Relaxed structures: Ag2CdGeSe3Te

Films of Ag2CdGeSe3Te with (010) faces were cut to different thicknesses. Each has the bulk's composition, and bare surfaces. Indices refer to the conventional cell of the ordered crystal (Cm). On the tetragonal axes of the simpler crystal in which Se and Te aren't told apart, (010) is of the type {110}. The in-plane lattice was held at the bulk's, and all atoms relaxed.

The (010) surface of Ag2CdGeSe3Te (Cm), 4.2 Å film, relaxed in HSE06:
8
Lattice="7.5814 -0.0787 0 -2.5597 7.043 0 0 0 16.8991" pbc="T T F"
Se 3.375 1.676 6.379
Ag 1.723 3.427 7.012
Ge 3.965 0.99 8.45
Cd -0.638 2.178 8.45
Se 0 4.59 8.45
Te 3.513 6.61 8.45
Ag 1.723 3.427 9.887
Se 3.375 1.676 10.52

The (010) surface of Ag2CdGeSe3Te (Cm), 4.2 Å film, relaxed in PBEsol:
8
Lattice="7.4432 0.0004 0 -2.441 6.9162 0 0 0 16.8991" pbc="T T F"
Se 3.346 1.727 6.371
Ag 1.676 3.382 7.056
Ge 3.936 1.023 8.45
Cd -0.558 2.105 8.45
Se -0.025 4.566 8.45
Te 3.584 6.485 8.45
Ag 1.676 3.382 9.843
Se 3.346 1.727 10.528

The (010) surface of Ag2CdGeSe3Te (Cm), 4.2 Å film, relaxed in r2SCAN:
8
Lattice="7.5572 -0.0567 0 -2.5314 7.0043 0 0 0 16.8991" pbc="T T F"
Se 3.381 1.708 6.386
Ag 1.695 3.409 7.047
Ge 3.987 1.008 8.45
Cd -0.579 2.132 8.45
Se -0.05 4.587 8.45
Te 3.545 6.55 8.45
Ag 1.695 3.409 9.852
Se 3.381 1.708 10.513

The (010) surface of Ag2CdGeSe3Te (Cm), 8.4 Å film, relaxed in HSE06:
16
Lattice="7.5814 -0.0787 0 -2.5597 7.043 0 0 0 21.0879" pbc="T T F"
Se 2.407 0.627 6.389
Ag 1.962 2.946 7.136
Te 6.194 0.799 7.905
Ge 3.659 0.178 8.261
Se 1.233 4.786 8.677
Cd -1.026 3.389 9.022
Ag 0.044 0.278 10.21
Se 2.614 1.044 10.259
Se 5.125 4.526 10.829
Ag 2.555 3.76 10.878
Cd 1.485 6.871 12.066
Se 6.303 1.225 12.411
Ge 6.17 3.661 12.827
Te 1.124 4.36 13.183
Ag 4.473 6.428 13.952
Se 4.918 4.109 14.699

The (010) surface of Ag2CdGeSe3Te (Cm), 8.4 Å film, relaxed in PBEsol:
16
Lattice="7.4432 0.0004 0 -2.441 6.9162 0 0 0 21.0879" pbc="T T F"
Se 2.212 0.616 6.483
Ag 1.775 2.847 7.36
Te 6.156 0.801 7.832
Ge 3.599 0.261 8.305
Se 1.308 4.75 8.841
Cd -0.876 3.223 9.077
Ag 0.132 0.375 10.126
Se 2.614 1.149 10.344
Se 5.115 4.608 10.744
Ag 2.633 3.833 10.962
Cd 1.625 6.681 12.011
Se 6.25 1.292 12.247
Ge 6.1 3.719 12.783
Te 1.214 4.259 13.256
Ag 4.276 6.305 13.728
Se 4.713 4.074 14.604

The (010) surface of Ag2CdGeSe3Te (Cm), 8.4 Å film, relaxed in r2SCAN:
16
Lattice="7.5572 -0.0567 0 -2.5314 7.0043 0 0 0 21.0879" pbc="T T F"
Se 2.339 0.601 6.427
Ag 1.885 2.88 7.262
Te 6.183 0.796 7.844
Ge 3.641 0.194 8.277
Se 1.264 4.771 8.761
Cd -0.976 3.313 9.049
Ag 0.093 0.373 10.133
Se 2.644 1.105 10.289
Se 5.156 4.579 10.799
Ag 2.606 3.846 10.955
Cd 1.537 6.787 12.039
Se 6.308 1.241 12.327
Ge 6.154 3.668 12.811
Te 1.139 4.326 13.244
Ag 4.398 6.353 13.825
Se 4.852 4.075 14.661

The (010) surface of Ag2CdGeSe3Te (Cm), 12.6 Å film, relaxed in HSE06:
24
Lattice="7.5814 -0.0787 0 -2.5597 7.043 0 0 0 25.2767" pbc="T T F"
Se 2.415 0.555 6.424
Ag 2.006 2.905 7.011
Te 6.172 0.736 7.983
Ge 3.638 0.122 8.322
Se 1.15 4.717 8.485
Cd -1.079 3.378 8.964
Ag -0.06 0.357 10.355
Se 2.59 0.867 10.357
Ag 2.595 3.502 10.388
Se 5.041 4.512 10.762
Cd 3.826 0.122 12.638
Se 6.313 1.184 12.638
Ge 6.184 3.582 12.638
Te 1.113 4.32 12.638
Se 5.041 4.512 14.514
Ag -0.06 0.357 14.922
Se 2.59 0.867 14.92
Ag 2.595 3.502 14.889
Cd -1.079 3.378 16.313
Se 1.15 4.717 16.791
Ge 3.638 0.122 16.955
Te 6.172 0.736 17.294
Ag 2.006 2.905 18.266
Se 2.415 0.555 18.853

The (010) surface of Ag2CdGeSe3Te (Cm), 12.6 Å film, relaxed in PBEsol:
24
Lattice="7.4432 0.0004 0 -2.441 6.9162 0 0 0 25.2767" pbc="T T F"
Se 2.214 0.5 6.495
Ag 1.825 2.779 7.196
Te 6.109 0.757 7.972
Ge 3.552 0.165 8.354
Se 1.227 4.646 8.64
Cd -0.968 3.256 9.051
Ag -0.082 0.465 10.365
Se 2.516 0.919 10.413
Ag 2.733 3.48 10.439
Se 5.021 4.615 10.741
Cd 3.785 0.149 12.638
Se 6.247 1.225 12.638
Ge 6.144 3.656 12.638
Te 1.238 4.25 12.638
Se 5.021 4.615 14.536
Ag 2.733 3.48 14.838
Ag -0.082 0.465 14.912
Se 2.516 0.919 14.864
Cd -0.968 3.256 16.226
Se 1.227 4.646 16.637
Ge 3.552 0.165 16.923
Te 6.109 0.757 17.304
Ag 1.825 2.779 18.081
Se 2.214 0.5 18.781

The (010) surface of Ag2CdGeSe3Te (Cm), 12.6 Å film, relaxed in r2SCAN:
24
Lattice="7.5572 -0.0567 0 -2.5314 7.0043 0 0 0 25.2767" pbc="T T F"
Se 2.369 0.532 6.438
Ag 1.966 2.84 7.13
Te 6.16 0.73 7.958
Ge 3.614 0.121 8.327
Se 1.15 4.689 8.545
Cd -1.07 3.321 9.004
Ag -0.069 0.452 10.342
Se 2.582 0.882 10.374
Ag 2.666 3.5 10.378
Se 5.049 4.569 10.76
Cd 3.828 0.108 12.638
Se 6.303 1.202 12.638
Ge 6.185 3.616 12.638
Te 1.163 4.274 12.638
Se 5.049 4.569 14.517
Ag -0.069 0.452 14.935
Se 2.582 0.882 14.903
Ag 2.666 3.5 14.898
Cd -1.07 3.321 16.273
Se 1.15 4.689 16.732
Ge 3.614 0.121 16.95
Te 6.16 0.73 17.318
Ag 1.966 2.84 18.147
Se 2.369 0.532 18.839

The (010) surface of Ag2CdGeSe3Te (Cm), 16.8 Å film, relaxed in HSE06:
32
Lattice="7.5814 -0.0787 0 -2.5597 7.043 0 0 0 29.4656" pbc="T T F"
Se 2.36 0.516 6.402
Ag 1.936 2.861 7.024
Te 6.129 0.758 7.902
Ge 3.613 0.088 8.28
Se 1.136 4.689 8.52
Cd -1.114 3.354 9.018
Ag -0.034 0.32 10.207
Se 2.578 0.865 10.311
Ag 2.623 3.506 10.423
Se 5.055 4.509 10.846
Se 6.287 1.145 12.472
Cd 3.807 0.093 12.573
Ge 6.198 3.527 12.713
Te 1.12 4.294 12.681
Ag 0.014 0.079 14.493
Se 5.069 4.373 14.628
Se 2.558 0.891 14.838
Ag 2.525 3.562 14.972
Ge 3.687 0.045 16.753
Te 6.191 0.733 16.785
Cd -1.263 3.654 16.892
Se 1.216 4.706 16.993
Se 2.544 1.027 18.619
Ag 0.112 0.024 19.042
Se 5.089 4.348 19.155
Ag 2.477 3.802 19.258
Cd 1.397 6.836 20.448
Se 6.206 1.128 20.945
Ge 6.124 3.571 21.185
Te 1.058 4.319 21.564
Ag 4.447 6.343 22.442
Se 4.871 3.999 23.064

The (010) surface of Ag2CdGeSe3Te (Cm), 16.8 Å film, relaxed in PBEsol:
32
Lattice="7.4432 0.0004 0 -2.441 6.9162 0 0 0 29.4656" pbc="T T F"
Se 2.151 0.468 6.488
Ag 1.738 2.729 7.253
Te 6.055 0.765 7.886
Ge 3.52 0.121 8.322
Se 1.196 4.612 8.711
Cd -1.019 3.208 9.11
Ag -0.058 0.426 10.219
Se 2.502 0.917 10.379
Ag 2.748 3.481 10.506
Se 5.035 4.597 10.84
Se 6.215 1.161 12.464
Cd 3.749 0.121 12.597
Ge 6.146 3.567 12.726
Te 1.228 4.224 12.713
Ag 0.065 0.129 14.461
Se 5.014 4.436 14.652
Se 2.513 0.978 14.813
Ag 2.567 3.587 15.004
Ge 3.645 0.109 16.74
Te 6.17 0.766 16.752
Cd -1.193 3.578 16.869
Se 1.273 4.619 17.002
Se 2.534 1.139 18.626
Ag 0.247 0.022 18.96
Se 5.003 4.375 19.087
Ag 2.443 3.885 19.247
Cd 1.483 6.667 20.356
Se 6.138 1.155 20.754
Ge 6.021 3.579 21.144
Te 1.113 4.223 21.579
Ag 4.239 6.188 22.212
Se 4.652 3.926 22.978

The (010) surface of Ag2CdGeSe3Te (Cm), 16.8 Å film, relaxed in r2SCAN:
32
Lattice="7.5572 -0.0567 0 -2.5314 7.0043 0 0 0 29.4656" pbc="T T F"
Se 2.279 0.47 6.429
Ag 1.853 2.775 7.152
Te 6.091 0.767 7.859
Ge 3.576 0.076 8.287
Se 1.152 4.651 8.609
Cd -1.103 3.296 9.062
Ag -0.044 0.432 10.163
Se 2.564 0.881 10.331
Ag 2.713 3.503 10.455
Se 5.077 4.573 10.856
Se 6.277 1.155 12.444
Cd 3.803 0.084 12.58
Ge 6.204 3.545 12.719
Te 1.172 4.252 12.707
Ag 0.043 0.104 14.443
Se 5.072 4.394 14.639
Se 2.559 0.92 14.827
Ag 2.556 3.578 15.023
Ge 3.691 0.071 16.747
Te 6.217 0.722 16.759
Cd -1.241 3.614 16.886
Se 1.232 4.685 17.021
Se 2.564 1.1 18.609
Ag 0.2 0.029 19.011
Se 5.077 4.355 19.135
Ag 2.469 3.906 19.303
Cd 1.41 6.77 20.404
Se 6.197 1.121 20.856
Ge 6.089 3.55 21.179
Te 1.046 4.297 21.607
Ag 4.366 6.248 22.313
Se 4.792 3.943 23.037
